Relaxed structures: LaMn2Ge2

Biaxial strain was applied to LaMn2Ge2 in the (001) plane. Positive strain is tensile. Indices refer to the conventional cell of the ordered crystal (I4/mmm). The atoms and the rest of the lattice relaxed, so that the only stress is the imposed one.

LaMn2Ge2 (I4/mmm), spin-polarized, relaxed in LDA (VASP):
{"group": "I4/mmm", "cell": {"a": 3.973, "c": 10.775}, "sites": [["Ge", "4e", 0, 0, 0.3714], ["La", "2a", 0, 0, 0], ["Mn", "4d", 0, 0.5, 0.25]]}

LaMn2Ge2 (I4/mmm), -1.5% biaxial strain in the (001) plane, spin-polarized, relaxed in PBE (GPAW):
{"group": "I4/mmm", "cell": {"a": 3.995, "c": 11.32}, "sites": [["Ge", "4e", 0, 0, 0.3733], ["La", "2a", 0, 0, 0], ["Mn", "4d", 0, 0.5, 0.25]]}

LaMn2Ge2 (I4/mmm), -1.5% biaxial strain in the (001) plane, spin-polarized, relaxed in LDA (VASP):
{"group": "I4/mmm", "cell": {"a": 3.913, "c": 10.971}, "sites": [["Ge", "4e", 0, 0, 0.3718], ["La", "2a", 0, 0, 0], ["Mn", "4d", 0, 0.5, 0.25]]}

LaMn2Ge2 (I4/mmm), -3% biaxial strain in the (001) plane, spin-polarized, relaxed in PBE (GPAW):
{"group": "I4/mmm", "cell": {"a": 3.934, "c": 11.549}, "sites": [["Ge", "4e", 0, 0, 0.3732], ["La", "2a", 0, 0, 0], ["Mn", "4d", 0, 0.5, 0.25]]}

LaMn2Ge2 (I4/mmm), -3% biaxial strain in the (001) plane, spin-polarized, relaxed in LDA (VASP):
{"group": "I4/mmm", "cell": {"a": 3.854, "c": 11.192}, "sites": [["Ge", "4e", 0, 0, 0.3719], ["La", "2a", 0, 0, 0], ["Mn", "4d", 0, 0.5, 0.25]]}

LaMn2Ge2 (I4/mmm), -4.5% biaxial strain in the (001) plane, spin-polarized, relaxed in PBE (GPAW):
{"group": "I4/mmm", "cell": {"a": 3.873, "c": 11.811}, "sites": [["Ge", "4e", 0, 0, 0.3726], ["La", "2a", 0, 0, 0], ["Mn", "4d", 0, 0.5, 0.25]]}

LaMn2Ge2 (I4/mmm), -4.5% biaxial strain in the (001) plane, spin-polarized, relaxed in LDA (VASP):
{"group": "I4/mmm", "cell": {"a": 3.794, "c": 11.454}, "sites": [["Ge", "4e", 0, 0, 0.3717], ["La", "2a", 0, 0, 0], ["Mn", "4d", 0, 0.5, 0.25]]}

LaMn2Ge2 (I4/mmm), -4.5% biaxial strain in the (001) plane, other dimensions held, spin-polarized, relaxed in PBE (GPAW):
{"group": "I4/mmm", "cell": {"a": 3.873, "c": 11.127}, "sites": [["Ge", "4e", 0, 0, 0.3757], ["La", "2a", 0, 0, 0], ["Mn", "4d", 0, 0.5, 0.25]]}

LaMn2Ge2 (I4/mmm), -4.5% biaxial strain in the (001) plane, other dimensions held, spin-polarized, relaxed in LDA (VASP):
{"group": "I4/mmm", "cell": {"a": 3.794, "c": 10.775}, "sites": [["Ge", "4e", 0, 0, 0.375], ["La", "2a", 0, 0, 0], ["Mn", "4d", 0, 0.5, 0.25]]}
